Relaxed structures: In2AuSb

In In2AuSb, every Au atom was replaced by Cu or Ag. Each began in the structure of In2AuSb, and the atoms and the lattice relaxed within its symmetry.

In2AgSb (Amm2), held on the lattice of In2AuSb, relaxed in PBEsol (VASP):
{"group": "Amm2", "cell": {"a": 4.357, "b": 5.677, "c": 8.287}, "sites": [["Ag", "2a", 0, 0, 0.9948], ["In", "2a", 0, 0, 0.523], ["In", "2b", 0.5, 0, 0.2058], ["Sb", "2b", 0.5, 0, 0.7961]]}
